Crystal record: Ba2Ag2Bi2Se3S3 (Pm)

Ba2Ag2Bi2Se3S3 was built from SrAgBiSe3 (P21/m) by making a 1 + 1 superlattice of Se and S (010) planes (on the ordered crystal's own axes), then replacing Sr by Ba.

How was it computed?
The geometry is from r2SCAN (VASP, 520 eV cutoff) under symmetry constraints. Single-point runs followed with the hybrid HSE06 (VASP).

Computing times, on virtual CPUs of a shared Intel Xeon server
Method | k-points | One run
r2SCAN (VASP) | 6×3×3 | not given
r2SCAN (GPAW) | 6×3×3 | 17 min on 6 CPUs
revTPSS (VASP) | 6×3×3 | not given
TASK (GPAW) | 6×3×3 | 7.6 min on 4 CPUs
HSE06 (VASP) | 3×2×2 | not given
One run is the wall time to compute the 12-atom cell from scratch, at fixed geometry with those k-points, plus any analysis of its bands, orbitals and charges, which differs between methods.

Spin-orbit coupling is left out of the properties listed below, though the crystal holds Bi. The formation energy's elemental references include the S8 molecule.

Where are the atoms?
data_Ba2Ag2Bi2Se3S3
_symmetry_space_group_name_H-M 'Pm'
_symmetry_Int_Tables_number 6
_cell_length_a 8.702
_cell_length_b 4.251
_cell_length_c 9.345
_cell_angle_alpha 90
_cell_angle_beta 105.03
_cell_angle_gamma 90
loop_
_atom_site_label
_atom_site_fract_x
_atom_site_fract_y
_atom_site_fract_z
S1 0.8927 0.5 0.6274
Se1 0.106 0 0.3823
S2 0.447 0.5 0.65
Se2 0.5562 0 0.3331
S3 0.2285 0.5 0.0171
Se3 0.7485 0 0.9804
Ba1 0.8092 0.5 0.2587
Ba2 0.2079 0 0.7555
Ag1 0.9131 0.5 0.9099
Ag2 0.0856 0 0.0862
Bi1 0.328 0.5 0.3451
Bi2 0.6773 0 0.6542

What does the calculation predict?
Band gap (eV): r2SCAN gives 1.23, HSE06 gives 1.73
Formation energy (eV/atom): r2SCAN gives −1.030
Volume per atom (Å³): r2SCAN gives 27.82
Harmonic-mean electron mass (m_e): r2SCAN gives 0.356

In r2SCAN the gap is nearly direct; the valence edge is mainly Se p, Ag d and S p; the conduction edge is mainly Bi p.

What is known of its stability?
At 0 K, the machine-learned potential MACE-MPA-0 finds no imaginary vibration in a supercell of 24 atoms.